Relaxed structures from a DFT study of interstitial Cr in Cu2O (Pn-3m)

They can include metastable forms and reference structures, such as a clean host or a free molecule. Learned potentials proposed many of the starting structures, and made any amorphous part.

A periodic cell (CrCu80O40, charge +2, atomic moments summing to 3.4 μB), relaxed in r2SCAN:
121
Lattice="4.2466 8.4931 8.4931 8.4931 -4.2466 8.4931 4.2466 8.4931 -8.4931" pbc="T T T"
Cu 6.409 6.423 -4.284
Cu 4.239 8.478 -4.225
Cu 6.3 10.603 -4.221
O 5.355 5.367 -3.212
O 5.254 9.558 -3.139
Cu 6.403 4.29 -2.159
Cu 8.558 10.555 -2.185
Cu 4.298 6.398 -2.121
Cu 8.543 6.36 -2.113
Cu 6.376 8.515 -2.128
Cu 6.396 12.69 -2.13
Cu 2.178 4.237 -2.042
O 7.495 7.478 -1.112
O 7.499 11.623 -1.123
O 3.221 3.147 -0.982
Cu 6.392 6.445 -0.071
Cu 8.565 8.528 -0.052
Cu 2.066 2.082 -0.011
Cu 8.445 4.236 0.016
Cu 10.62 6.327 0.031
Cu 4.274 8.517 0.003
Cu 6.411 10.625 -0.032
Cu 8.503 12.702 -0.025
Cu 4.316 4.215 0.051
O 5.187 1.017 0.943
O 0.962 1.01 1.005
O 5.327 5.415 1.014
O 5.323 9.611 1.041
O 9.593 9.602 1.021
O 9.525 5.283 1.079
O 9.514 13.788 1.06
Cu 3.841 1.92 1.964
Cu 6.143 2.474 1.981
Cu 2.042 -0.016 2.085
Cu 10.598 4.227 2.134
Cu 4.234 6.417 2.097
Cu 8.522 6.425 2.121
Cu 12.695 6.356 2.079
Cu 10.633 8.534 2.091
Cu 6.388 8.552 2.101
Cu 8.541 10.649 2.105
Cu 10.63 12.767 2.096
Cu 8.466 14.855 2.125
Cu 6.559 4.758 2.248
Cu 6.403 12.727 2.153
Cu 8.588 2.154 2.264
O 3.202 -1.013 3.117
O 11.697 7.472 3.143
O 3.118 3.122 3.176
O 11.67 3.181 3.198
O 7.457 3.322 3.218
O 7.44 7.489 3.168
O 7.493 11.688 3.202
O 11.729 11.752 3.154
Cu 4.335 -0.007 4.157
Cu 4.253 4.173 4.174
Cu 6.37 6.416 4.223
Cu 10.67 6.428 4.241
Cu 8.51 8.564 4.197
Cu 6.401 10.634 4.235
Cu 10.643 10.693 4.19
Cu 8.546 -0.013 4.323
Cu 10.638 2.124 4.292
Cu 8.581 4.332 4.286
Cu 12.739 8.497 4.254
Cu 8.541 12.768 4.254
Cu 12.782 12.76 4.263
Cu 6.526 2.16 4.386
O 5.317 5.267 5.207
O 9.569 9.634 5.24
O 5.401 0.992 5.269
O 9.668 5.363 5.345
O 5.29 9.601 5.269
O 9.612 1.05 5.377
O 13.796 9.518 5.354
O 13.855 13.768 5.359
Cu 6.382 4.243 6.304
Cu 4.226 6.265 6.313
Cu 8.5 6.368 6.332
Cu 6.309 8.47 6.287
Cu 10.609 8.546 6.3
Cu 8.489 10.639 6.347
Cu 8.509 -2.112 6.394
Cu 6.408 -0.048 6.409
Cu 8.533 2.145 6.384
Cu 10.684 4.256 6.398
Cu 12.713 6.418 6.404
Cu 12.746 10.623 6.375
Cu 14.869 12.644 6.4
O 7.328 7.358 7.33
O 7.465 3.24 7.399
O 11.616 7.489 7.433
O 15.896 11.521 7.426
O 11.657 11.68 7.406
O 7.457 -1.091 7.498
O 11.721 3.178 7.456
Cu 10.453 10.48 8.142
Cu 8.361 8.478 8.344
Cu 6.295 6.315 8.43
Cu 8.527 -0.012 8.529
Cu 10.657 2.129 8.517
Cu 6.408 2.179 8.465
Cu 8.521 4.296 8.473
Cu 10.607 6.405 8.52
Cu 14.811 10.524 8.524
Cu 16.918 12.64 8.463
Cu 12.637 8.506 8.571
O 9.574 1.084 9.564
O 9.593 5.302 9.58
O 13.749 9.507 9.637
Cu 10.593 0.003 10.638
Cu 8.532 2.17 10.611
Cu 10.623 4.213 10.648
Cu 8.539 6.397 10.607
Cr 10.558 8.337 10.558
Cu 12.794 6.371 10.674
O 11.669 3.151 11.722
O 11.734 7.414 11.755
Cu 10.61 2.086 12.781
Cu 12.728 4.238 12.755
Cu 10.696 6.329 12.817

A periodic cell (CrCu80O40, atomic moments summing to 3.4 μB), relaxed in r2SCAN:
121
Lattice="4.2466 8.4931 8.4931 8.4931 -4.2466 8.4931 4.2466 8.4931 -8.4931" pbc="T T T"
Cu 6.366 6.43 -4.254
Cu 6.346 10.578 -4.245
O 5.315 5.365 -3.16
O 5.242 9.536 -3.206
Cu 8.323 6.614 -2.207
Cu 6.359 4.276 -2.111
Cu 4.224 6.428 -2.132
Cu 6.297 8.544 -2.069
Cu 8.441 10.712 -2.098
Cu 6.402 12.803 -2.009
O 3.08 3.179 -1.022
O 7.352 7.528 -0.949
O 7.426 11.69 -0.925
Cu 8.805 14.657 -0.189
Cu 10.56 6.43 -0.064
Cu 2.019 2.05 -0.022
Cu 6.387 2.151 0.012
Cu 4.214 4.189 0.015
Cu 8.459 4.268 -0.023
Cu 6.343 6.348 0.032
Cu 6.377 10.548 0.045
Cu 8.513 8.51 0.082
Cu 8.65 12.359 0.34
O 0.964 0.884 0.935
O 9.566 5.314 1.015
O 5.381 1.074 1.109
O 5.315 5.224 1.058
O 5.344 9.448 1.096
O 9.664 9.505 1.115
O 9.788 13.64 1.294
Cu 2.081 -0.076 2.045
Cu 10.643 4.207 2.03
Cu 8.661 2.108 2.089
Cu 2.155 4.162 2.072
Cu 6.426 4.192 2.1
Cu 12.754 6.23 2.062
Cu 4.267 6.326 2.09
Cu 8.544 6.348 2.138
Cu 10.722 8.396 2.127
Cu 4.293 2.111 2.168
Cu 6.415 8.416 2.17
Cu 8.603 10.533 2.229
Cu 6.538 12.714 2.159
Cu 10.781 12.495 2.308
Cu 8.649 14.708 2.329
O 7.54 3.147 3.125
O 11.689 3.132 3.111
O 3.207 -1.02 3.157
O 3.183 3.144 3.206
O 11.781 7.323 3.178
O 7.5 7.386 3.235
O 11.843 11.391 3.315
O 7.511 11.601 3.269
Cu 12.691 12.791 4.14
Cu 4.196 0.126 4.211
Cu 6.402 2.191 4.206
Cu 12.708 4.222 4.193
Cu 4.19 4.283 4.246
Cu 8.511 4.273 4.203
Cu 10.633 6.353 4.239
Cu 8.602 0.118 4.295
Cu 10.61 2.191 4.268
Cu 6.346 6.379 4.253
Cu 12.803 8.406 4.263
Cu 8.507 8.467 4.323
Cu 6.386 10.604 4.327
Cu 8.523 12.72 4.328
Cu 10.651 10.48 4.368
O 13.488 14.238 4.95
O 5.243 1.229 5.257
O 5.168 5.432 5.288
O 9.485 5.382 5.298
O 13.824 9.525 5.305
O 5.251 9.573 5.337
O 9.547 1.219 5.417
O 9.506 9.529 5.437
Cu 14.492 13.165 6.035
Cr 3.891 6.683 6.103
Cu 8.413 -2.039 6.314
Cu 6.288 0.162 6.326
Cu 10.555 4.311 6.342
Cu 12.711 10.565 6.347
Cu 10.565 0.058 6.422
Cu 8.395 2.275 6.397
Cu 12.751 6.399 6.377
Cu 8.473 6.462 6.389
Cu 8.421 10.623 6.436
Cu 6.172 4.463 6.514
Cu 6.268 8.485 6.465
Cu 10.647 8.515 6.472
O 15.424 12.082 7.122
O 7.321 -0.966 7.344
O 11.631 3.252 7.39
O 11.675 11.675 7.396
O 7.322 3.339 7.456
O 7.447 7.49 7.506
O 11.789 7.496 7.499
Cu 16.733 12.836 8.245
Cu 14.805 10.767 8.333
Cu 8.462 -0.005 8.416
Cu 10.632 2.122 8.436
Cu 6.396 2.146 8.522
Cu 12.728 4.227 8.497
Cu 8.526 4.293 8.484
Cu 10.725 6.399 8.521
Cu 8.557 8.531 8.525
Cu 12.908 8.539 8.531
Cu 6.846 6.25 8.798
O 9.628 0.967 9.45
O 9.631 5.328 9.544
O 14.041 9.573 9.556
Cu 8.608 1.944 10.617
Cu 10.667 4.216 10.567
Cu 8.598 6.419 10.637
Cu 12.869 6.354 10.636
Cu 10.781 8.545 10.602
O 11.704 3.156 11.641
O 11.9 7.528 11.653
Cu 10.56 2.064 12.613
Cu 12.722 4.339 12.645
Cu 10.617 6.61 12.587

A periodic cell (CrCu80O40, charge +1, atomic moments summing to 4.2 μB), relaxed in r2SCAN:
121
Lattice="4.2466 8.4931 8.4931 8.4931 -4.2466 8.4931 4.2466 8.4931 -8.4931" pbc="T T T"
Cu 6.335 10.59 -4.254
Cu 6.393 6.374 -4.243
O 5.35 5.312 -3.167
O 5.247 9.527 -3.215
Cu 4.181 6.328 -2.178
Cu 8.519 6.424 -2.17
Cu 6.394 4.256 -2.082
Cu 6.322 8.482 -2.135
Cu 8.334 10.841 -1.963
O 3.133 3.222 -1.075
O 7.45 7.458 -1.086
O 7.273 11.909 -0.921
Cu 4.241 8.28 -0.165
Cu 6.402 10.54 -0.07
Cu 2.129 2.107 -0.018
Cu 4.262 4.211 -0.019
Cu 8.501 4.235 0.024
Cu 6.46 6.299 -0.043
Cu 10.634 6.353 -0.023
Cu 8.52 8.485 0.017
Cu 10.626 10.62 0.042
Cu 6.397 2.077 0.07
Cu 8.47 12.85 0.102
O 5.551 9.149 0.782
O 1.112 1.002 1.037
O 5.412 5.207 1.014
O 9.589 5.295 1.059
O 9.587 9.53 1.1
O 9.642 13.82 1.127
O 5.419 0.952 1.158
Cu 2.164 -0.049 2.115
Cu 2.186 4.129 2.114
Cu 6.417 4.17 2.146
Cu 10.613 4.203 2.126
Cu 4.344 6.255 2.077
Cu 12.78 6.296 2.101
Cu 6.53 8.27 2.065
Cu 10.65 8.447 2.141
Cu 10.702 12.722 2.146
Cu 6.422 12.765 2.112
Cu 4.36 2.015 2.233
Cu 8.463 2.059 2.201
Cu 8.575 6.333 2.189
Cu 8.549 10.62 2.153
Cu 8.514 14.831 2.174
O 3.232 -1.058 3.216
O 3.248 3.11 3.221
O 11.621 3.106 3.205
O 11.718 7.353 3.164
O 11.776 11.637 3.164
O 7.479 11.697 3.184
O 7.419 3.136 3.283
O 7.542 7.375 3.304
Cu 8.682 -0.197 4.041
Cu 6.276 0.142 4.17
Cu 10.525 2.05 4.243
Cu 12.669 4.202 4.242
Cu 4.346 8.408 4.174
Cu 12.741 8.474 4.197
Cu 6.441 10.6 4.238
Cu 10.685 10.629 4.246
Cu 12.781 12.738 4.239
Cu 4.21 4.266 4.291
Cu 8.472 4.259 4.286
Cu 6.385 6.368 4.32
Cu 10.62 6.358 4.252
Cu 8.561 8.527 4.308
Cu 8.543 12.747 4.255
Cu 3.921 0.149 4.463
Cu 6.19 2.478 4.51
O 13.74 9.623 5.226
O 9.414 0.986 5.263
O 9.495 5.377 5.324
O 5.317 9.547 5.251
O 9.592 9.641 5.344
O 13.825 13.857 5.258
O 5.252 5.354 5.358
O 5.119 1.242 5.497
Cu 8.449 -2.128 6.28
Cu 10.529 -0.004 6.347
Cu 8.398 2.083 6.345
Cu 10.52 4.254 6.346
Cu 12.685 6.356 6.325
Cu 6.32 4.306 6.443
Cu 4.183 6.424 6.396
Cu 8.46 6.436 6.409
Cu 6.367 8.545 6.379
Cu 10.616 8.523 6.379
Cu 14.755 8.629 6.385
Cu 12.705 10.647 6.355
Cu 8.495 10.674 6.393
Cu 14.833 12.794 6.364
Cu 6.19 0.133 6.603
O 11.52 3.084 7.34
O 7.387 -1.066 7.36
O 7.406 3.194 7.44
O 11.657 7.414 7.413
O 7.421 7.511 7.475
O 11.664 11.66 7.484
O 15.848 11.718 7.451
Cu 10.611 6.296 8.441
Cu 12.748 8.494 8.439
Cu 8.476 -0.08 8.464
Cu 10.544 2.011 8.463
Cu 8.493 4.225 8.51
Cu 6.408 6.404 8.533
Cu 14.789 10.646 8.512
Cu 16.973 12.726 8.496
Cu 8.531 8.5 8.553
O 9.568 0.914 9.563
O 9.587 5.258 9.571
O 13.77 9.535 9.571
Cu 13.044 6.006 10.329
Cu 10.885 8.238 10.361
Cu 10.674 4.132 10.549
Cu 8.551 2.034 10.607
Cu 8.583 6.367 10.671
O 12.07 7.156 11.33
O 11.773 3.09 11.607
Cr 10.849 6.174 12.518
Cu 10.658 2.096 12.682

A periodic cell (CrCu36O18, charge +2, atomic moments summing to 3.3 μB), relaxed in r2SCAN:
55
Lattice="0 -4.2466 -8.4931 -8.4931 0 4.2466 -4.2466 8.4931 0" pbc="T T T"
O -3.091 1.026 -7.375
Cu -4.204 -2.133 -6.435
Cu -6.314 4.163 -6.447
Cu -2.052 -0.076 -6.311
Cu -4.069 1.929 -5.974
O -5.266 -1.019 -5.44
O -9.596 3.198 -5.407
O -1.001 -1.162 -5.266
O -5.303 3.146 -5.309
Cu -6.329 -2.052 -4.364
Cu -8.544 0.024 -4.289
Cu -4.264 -0.007 -4.278
Cu -10.479 2.045 -4.274
Cu -6.427 2.142 -4.279
Cu -2.148 2.145 -4.263
Cu -4.227 4.239 -4.314
Cu -8.547 4.25 -4.315
Cu -2.097 -2.18 -4.216
O -7.389 -3.106 -3.311
O -7.512 1.108 -3.233
O -3.261 1.116 -3.225
O -7.504 5.308 -3.222
Cr -4.307 6.475 -2.359
Cu -8.446 -2.125 -2.181
Cu -4.304 -2.06 -2.203
Cu -6.407 0.082 -2.201
Cu -8.566 2.159 -2.173
Cu -4.304 2.179 -2.159
Cu -10.65 4.28 -2.229
Cu -2.254 0.087 -2.112
Cu -6.365 4.352 -2.141
O -5.341 -0.97 -1.152
O -9.64 3.206 -1.13
O -5.314 3.273 -1.087
O -5.406 7.515 -1.094
Cu -6.761 6.494 -0.203
Cu -4.244 0.023 -0.063
Cu -8.571 4.232 -0.053
Cu -10.594 6.388 -0.127
Cu -8.463 -0.013 -0.03
Cu -2.14 2.111 -0.028
Cu -6.385 2.192 -0.045
Cu -4.097 4.079 0.043
Cu -4.411 6.496 0.263
O -11.619 5.305 0.942
O -3.151 1.007 1.043
O -7.455 1.121 1.002
O -7.499 5.288 0.989
Cu -6.454 -0.01 2.05
Cu -10.601 4.255 2.05
Cu -6.344 4.289 2.006
Cu -8.531 2.179 2.058
Cu -8.527 6.363 2.057
O -9.597 3.196 3.155
Cu -8.598 0.356 4.023

A periodic cell (CrCu80O40, charge +2, atomic moments summing to 3.3 μB), relaxed in r2SCAN:
121
Lattice="4.2466 8.4931 8.4931 8.4931 -4.2466 8.4931 4.2466 8.4931 -8.4931" pbc="T T T"
Cu 6.385 10.612 -4.281
Cu 6.396 6.36 -4.205
O 5.303 5.317 -3.15
O 5.324 9.594 -3.188
Cu 8.491 10.588 -2.161
Cu 6.365 4.266 -2.088
Cu 4.247 6.377 -2.079
Cu 8.435 6.443 -2.13
Cu 6.371 8.531 -2.12
Cu 6.45 12.798 -2.1
O 3.202 3.214 -1.117
O 7.501 11.691 -1.077
O 7.405 7.481 -1.026
Cu 2.159 2.166 -0.03
Cu 4.273 4.239 -0.029
Cu 8.505 4.239 0.019
Cu 6.372 6.375 0.01
Cu 10.632 6.367 0.007
Cu 4.264 8.518 0.021
Cu 8.523 8.494 0.02
Cu 6.399 10.647 -0.03
Cu 10.643 10.596 0.035
Cu 8.674 12.535 0.074
Cu 8.365 14.951 0.28
O 5.286 1.01 1.018
O 1.093 1.102 1.019
O 5.351 9.585 1.046
O 9.635 5.242 1.072
O 5.338 5.274 1.053
O 9.605 9.515 1.095
O 9.649 13.737 1.169
Cu 2.119 -0.002 2.074
Cu 4.255 2.094 2.082
Cu 8.478 2.071 2.137
Cu 2.162 4.222 2.091
Cu 6.398 4.22 2.119
Cu 10.699 4.166 2.125
Cu 4.277 6.332 2.114
Cu 8.565 6.326 2.107
Cu 12.78 6.369 2.129
Cu 6.405 8.499 2.084
Cu 8.537 10.606 2.123
Cu 6.402 12.741 2.086
Cu 10.657 8.442 2.153
Cu 10.713 12.638 2.215
Cu 8.692 14.653 2.584
O 3.15 -1.086 3.147
O 7.464 7.408 3.113
O 3.214 3.162 3.155
O 7.45 3.165 3.194
O 11.725 7.398 3.224
O 7.469 11.688 3.161
O 11.716 3.138 3.264
O 11.765 11.563 3.27
Cu 4.216 -0.013 4.195
Cu 8.467 0.005 4.24
Cu 6.364 2.1 4.221
Cu 4.316 4.197 4.191
Cu 6.445 6.312 4.172
Cu 8.503 8.458 4.198
Cu 6.387 10.624 4.21
Cu 10.594 2.119 4.297
Cu 8.503 4.223 4.262
Cu 12.743 4.261 4.29
Cu 10.643 6.341 4.265
Cu 4.288 8.471 4.262
Cu 12.776 8.464 4.295
Cu 10.658 10.529 4.301
Cu 8.509 12.709 4.29
Cu 12.749 12.731 4.277
O 5.38 5.264 5.245
O 5.284 1.039 5.256
O 9.495 1.069 5.324
O 9.567 5.285 5.313
O 9.522 9.502 5.309
O 5.302 9.598 5.295
O 13.739 13.899 5.28
O 13.813 9.563 5.355
Cr 4.199 6.448 6.171
Cu 10.599 0.016 6.342
Cu 6.303 8.46 6.338
Cu 8.484 10.608 6.338
Cu 8.475 -2.071 6.35
Cu 6.334 0.01 6.354
Cu 8.476 2.145 6.408
Cu 6.41 4.234 6.365
Cu 10.615 4.237 6.397
Cu 8.513 6.367 6.351
Cu 12.737 6.375 6.372
Cu 10.587 8.457 6.378
Cu 12.708 10.623 6.386
Cu 14.742 12.871 6.419
O 7.4 -1.03 7.424
O 7.394 7.405 7.377
O 11.654 7.402 7.435
O 15.838 11.764 7.42
O 7.436 3.209 7.492
O 11.689 3.206 7.471
O 11.658 11.686 7.461
Cu 8.392 -3.918 8.334
Cu 8.46 8.47 8.437
Cu 14.513 10.75 8.359
Cu 8.485 0.011 8.479
Cu 10.63 2.133 8.51
Cu 6.553 6.245 8.541
Cu 10.634 6.332 8.525
Cu 12.704 8.458 8.503
Cu 10.585 10.596 8.479
Cu 8.52 4.244 8.554
O 9.586 1.03 9.535
O 13.778 9.526 9.538
O 9.604 5.274 9.62
Cu 8.553 2.047 10.65
Cu 8.509 6.35 10.628
Cu 12.77 6.378 10.6
Cu 10.609 8.466 10.583
Cu 10.668 4.209 10.675
O 11.693 7.427 11.648
O 11.734 3.13 11.718
Cu 10.594 6.416 12.711
Cu 10.659 2.095 12.787

A periodic cell (CrCu36O18, charge +2, atomic moments summing to 3.4 μB), relaxed in r2SCAN:
55
Lattice="0 -4.2466 -8.4931 -8.4931 0 4.2466 -4.2466 8.4931 0" pbc="T T T"
Cu -4.101 4.029 -8.224
O -3.139 1.043 -7.483
Cu -4.264 -2.156 -6.361
Cu -2.077 -0.024 -6.411
Cu -4.243 2.05 -6.386
Cu -6.316 4.225 -6.36
Cu -6.437 -0.064 -6.283
O -0.976 -1.101 -5.398
O -9.696 3.323 -5.407
O -5.377 -1.181 -5.26
O -5.301 3.098 -5.3
Cu -2.454 1.932 -4.593
Cu -8.584 0.032 -4.367
Cu -2.041 -2.163 -4.327
Cu -6.391 2.046 -4.26
Cu -10.625 2.135 -4.341
Cu -8.495 4.249 -4.337
Cu -4.246 4.214 -4.28
Cu -4.311 -0.096 -4.21
Cu -6.159 -2.31 -4.012
O -7.383 5.281 -3.272
O -7.462 0.95 -3.237
O -3.246 0.984 -3.164
O -11.444 5.067 -2.922
Cu -4.148 -2.119 -2.174
Cu -6.338 -0.068 -2.177
Cu -4.276 6.484 -2.183
Cu -8.368 -2.235 -2.107
Cu -2.101 0.035 -2.061
Cu -4.311 2.077 -2.127
Cu -6.388 4.233 -2.13
Cu -8.399 1.972 -2.036
Cu -10.362 4.065 -1.833
O -5.19 -1.029 -1.098
O -5.335 3.168 -1.049
O -5.244 7.5 -0.982
O -9.303 2.984 -0.771
Cu -8.317 4.707 -0.321
Cu -2.188 2.164 -0.081
Cu -10.544 6.428 -0.056
Cu -8.529 0.014 -0.004
Cu -4.16 0.048 -0.012
Cu -4.216 4.217 -0.032
Cu -6.414 2.164 0.066
Cu -6.297 6.447 0.112
O -11.746 5.439 0.94
O -3.116 1.096 1.093
O -7.713 1.3 1.101
Cr -9.068 2.748 1.185
O -7.377 5.399 1.182
Cu -8.555 6.486 2.109
Cu -6.606 0.214 2.158
Cu -10.801 4.461 2.18
O -9.658 3.227 3.008
Cu -8.215 1.818 3.37

A periodic cell (CrCu36O18, charge +2, atomic moments summing to 3.4 μB), relaxed in r2SCAN:
55
Lattice="0 -4.2466 -8.4931 -8.4931 0 4.2466 -4.2466 8.4931 0" pbc="T T T"
O -3.109 1.198 -7.452
Cu -4.274 -2.036 -6.411
Cu -2.111 0.058 -6.402
Cu -4.241 2.162 -6.35
Cu -6.414 4.257 -6.38
O -1.043 -1.036 -5.373
O -5.374 -1.039 -5.299
O -5.408 3.13 -5.306
Cu -8.569 4.512 -4.59
Cu -2.143 -2.118 -4.358
Cu -10.65 2.282 -4.374
Cu -2.177 2.054 -4.27
Cu -6.359 -2.118 -4.163
Cu -4.312 -0.003 -4.206
Cu -6.403 2.086 -4.153
Cu -4.275 4.138 -4.246
Cu -8.462 0.037 -4.122
Cu -12.698 4.248 -4.141
O -7.466 5.308 -3.301
O -7.308 -3.264 -3.06
O -3.189 0.995 -3.136
Cu -8.622 2.803 -3.067
O -7.448 1.073 -2.964
Cu -6.206 -0.134 -2.203
Cu -6.403 4.239 -2.209
Cu -8.441 -2.177 -2.083
Cu -2.078 -0.055 -2.089
Cu -4.213 2.131 -2.105
Cu -8.476 6.302 -2.113
Cu -10.516 4.064 -2.031
Cu -4.255 6.258 -1.99
Cr -8.082 1.322 -1.099
O -9.359 2.899 -1.071
O -5.236 3.302 -1.105
O -5.274 -1.17 -0.988
O -5.268 7.423 -0.966
Cu -4.226 -0.003 0
Cu -2.09 2.169 0.033
Cu -8.497 4.192 -0.013
Cu -4.174 4.356 -0.012
Cu -10.668 6.284 0.034
Cu -6.397 6.377 0.043
Cu -6.12 2.329 0.224
Cu -8.55 -0.628 0.484
O -7.616 1.238 0.827
O -3.202 1.119 1.049
O -11.734 5.211 1.1
O -7.506 5.321 1.066
Cu -6.563 0.141 1.883
Cu -8.579 6.455 2.041
Cu -8.54 2.215 2.094
Cu -6.435 4.26 2.12
Cu -10.595 4.244 2.177
O -9.702 7.619 2.944
O -9.495 3.247 3.266

A periodic cell (CrCu36O18, charge +1, atomic moments summing to 4.2 μB), relaxed in r2SCAN:
55
Lattice="0 -4.2466 -8.4931 -8.4931 0 4.2466 -4.2466 8.4931 0" pbc="T T T"
O -3.22 0.966 -7.435
Cu -2.158 -0.165 -6.46
Cu -4.131 -2.199 -6.261
Cu -6.147 0.393 -6.261
Cu -4.167 2.084 -6.326
Cu -6.293 4.157 -6.326
O -1.095 -1.282 -5.475
O -5.279 -1.05 -5.305
O -9.494 3.071 -5.218
O -5.184 3.17 -5.247
Cu -8.497 -0.2 -4.365
Cu -2.113 -2.247 -4.297
Cu -6.323 2.084 -4.287
Cu -4.225 0.014 -4.247
Cu -10.614 2.009 -4.224
Cu -8.442 4.169 -4.187
Cu -4.095 4.197 -4.191
Cu -6.205 -2.206 -4.118
O -7.456 0.95 -3.38
O -7.294 -3.372 -3.176
O -3.15 1.025 -3.175
O -7.385 5.26 -3.147
Cu -6.42 -0.094 -2.27
Cu -8.439 -2.331 -2.193
Cu -8.46 1.966 -2.216
Cu -8.483 6.342 -2.155
Cu -2.153 -0.123 -2.146
Cu -4.223 2.078 -2.131
Cu -10.476 4.109 -2.074
Cu -6.332 4.185 -2.114
Cu -4.174 6.28 -2.107
O -5.346 -1.093 -1.16
O -5.319 3.075 -1.073
O -5.279 7.355 -1.102
O -9.405 3.027 -1.042
Cu -6.492 1.822 -0.386
Cu -8.569 -0.171 -0.194
Cu -6.361 6.321 -0.053
Cu -4.305 -0.107 0.003
Cu -10.559 2.028 -0.022
Cu -4.293 4.131 0.025
Cu -10.54 6.319 -0.017
Cu -2.193 1.922 0.053
Cu -8.352 4.062 0.061
O -7.559 0.908 0.895
O -7.414 5.303 1.039
O -3.225 0.868 1.139
O -11.533 5.263 1.112
Cu -6.588 2.377 1.931
Cu -8.854 1.776 1.986
Cr -6.405 -0.206 2.063
Cu -8.479 6.311 2.133
Cu -10.573 4.111 2.162
O -9.629 2.936 3.202
Cu -12.652 8.357 4.232

A periodic cell (CrCu80O40, charge +1, atomic moments summing to 4.2 μB), relaxed in r2SCAN:
121
Lattice="4.2466 8.4931 8.4931 8.4931 -4.2466 8.4931 4.2466 8.4931 -8.4931" pbc="T T T"
Cu 6.365 6.393 -4.258
Cu 4.241 8.468 -4.224
Cu 6.328 10.584 -4.22
O 5.325 5.33 -3.18
O 5.282 9.53 -3.148
Cu 8.553 10.56 -2.175
Cu 6.398 4.263 -2.143
Cu 4.272 6.376 -2.103
Cu 8.528 6.358 -2.107
Cu 6.39 8.492 -2.119
Cu 6.397 12.694 -2.135
Cu 2.172 4.234 -2.046
O 7.475 7.444 -1.075
O 7.493 11.629 -1.118
O 3.218 3.142 -0.992
Cu 2.082 2.069 -0.01
Cu 8.458 4.235 0.014
Cu 10.618 6.336 0.02
Cu 6.366 6.419 -0.034
Cu 4.266 8.511 0.006
Cu 8.542 8.515 -0.035
Cu 6.399 10.628 -0.036
Cu 8.501 12.702 -0.02
Cu 4.302 4.204 0.057
O 5.166 1.008 0.892
O 0.985 0.999 1.019
O 5.309 5.383 1.049
O 5.316 9.609 1.037
O 9.58 9.596 1.024
O 9.527 5.296 1.074
O 9.509 13.774 1.08
Cu 3.871 1.894 1.974
Cu 6.192 2.42 1.971
Cu 2.055 -0.042 2.096
Cu 10.595 4.235 2.129
Cu 4.223 6.408 2.116
Cu 8.513 6.43 2.116
Cu 12.706 6.351 2.076
Cu 10.628 8.532 2.088
Cu 6.38 8.562 2.107
Cu 8.527 10.65 2.098
Cu 6.398 12.742 2.119
Cu 10.633 12.752 2.107
Cu 8.465 14.855 2.134
Cu 8.644 2.197 2.255
Cu 6.554 4.716 2.262
O 3.173 -1.061 3.148
O 11.702 7.469 3.128
O 3.144 3.105 3.179
O 11.663 3.188 3.195
O 7.484 3.33 3.234
O 7.432 7.493 3.166
O 7.475 11.698 3.178
O 11.722 11.718 3.158
Cu 4.291 -0.024 4.188
Cu 4.253 4.172 4.186
Cu 6.368 6.418 4.221
Cu 10.679 6.431 4.233
Cu 12.754 8.488 4.236
Cu 8.506 8.56 4.195
Cu 6.396 10.64 4.221
Cu 10.636 10.654 4.188
Cu 8.541 0 4.307
Cu 10.62 2.131 4.277
Cu 8.595 4.357 4.287
Cu 12.767 12.747 4.259
Cu 8.522 12.75 4.257
Cu 6.525 2.178 4.398
O 5.316 5.272 5.212
O 5.38 1.007 5.265
O 13.805 9.516 5.334
O 5.298 9.611 5.269
O 9.569 9.606 5.254
O 13.831 13.78 5.34
O 9.613 1.05 5.371
O 9.687 5.374 5.351
Cu 6.375 4.236 6.304
Cu 4.232 6.283 6.308
Cu 8.504 6.361 6.335
Cu 6.303 8.461 6.279
Cu 10.622 8.517 6.306
Cu 8.491 10.628 6.346
Cu 8.504 -2.107 6.386
Cu 6.389 -0.042 6.389
Cu 8.521 2.131 6.377
Cu 10.689 4.261 6.409
Cu 12.727 6.383 6.382
Cu 12.758 10.614 6.367
Cu 14.869 12.68 6.378
O 7.3 7.326 7.317
O 7.452 3.221 7.394
O 11.647 7.456 7.414
O 15.909 11.564 7.398
O 11.679 11.669 7.407
O 7.443 -1.081 7.477
O 11.706 3.166 7.472
Cu 10.493 10.436 8.124
Cu 8.347 8.433 8.335
Cu 6.282 6.298 8.442
Cu 8.518 -0.02 8.519
Cu 10.645 2.113 8.533
Cu 6.396 2.164 8.463
Cu 8.516 4.256 8.473
Cu 10.622 6.358 8.486
Cu 12.702 8.5 8.514
Cu 14.85 10.547 8.5
Cu 16.928 12.657 8.462
O 9.574 1.047 9.573
O 9.576 5.288 9.561
O 13.774 9.542 9.597
Cr 10.543 8.343 10.538
Cu 10.594 -0.036 10.644
Cu 8.526 2.135 10.614
Cu 10.61 4.219 10.639
Cu 8.499 6.345 10.616
Cu 12.78 6.387 10.651
O 11.665 3.174 11.72
O 11.734 7.417 11.751
Cu 12.727 4.267 12.743
Cu 10.612 2.099 12.773
Cu 10.666 6.347 12.795
